Trigonal Ge2Al2Te5 from first principles

Ge2Al2Te5 was derived from Ge2Ga2Te5 (P-3m1; itself made from Ge2Sb2Te5 by substitution) by replacing Ga by Al.

rev-vdW-DF2: plane-wave DFT (VASP), gave the structure

Computing times, on virtual CPUs of a shared server
Method | k-points | One run
rev-vdW-DF2 (VASP) | 9×9×2 | not given
r2SCAN (GPAW) | 9×9×2 | 3.4 min on 4 CPUs
HSE06 (VASP) | 5×5×1 | not given
One run is the wall time to compute the 9-atom cell from scratch, at fixed geometry with those k-points, plus any analysis of its bands, orbitals and charges, which differs between methods.

The density of states is a broadened average over interpolated bands, and can be 20% or more from the value at the Fermi level itself. The orbitals' densities at the program's own Fermi level add up to more than the rev-vdW-DF2 density of states. Two such values in three are over 10% too low, and some by half.

The crystal is trigonal (P-3m1). Its primitive cell in extended XYZ format, in Å:
9
Lattice="4.1002 0 0 -2.0501 3.5509 0 0 0 16.7948" pbc="T T T"
Al 0 0 11.396
Al 0 0 5.399
Ge 0 2.367 15.021
Ge 2.05 1.184 1.774
Te 0 0 0
Te 2.05 1.184 13.241
Te 0 2.367 3.554
Te 0 2.367 10.03
Te 2.05 1.184 6.765

Method | Formation energy (eV/atom) | Volume per atom (Å³) | Density of states at E_F (states/eV per atom)
rev-vdW-DF2 | −0.241 | 27.17 | 0.13

It has no band gap in rev-vdW-DF2.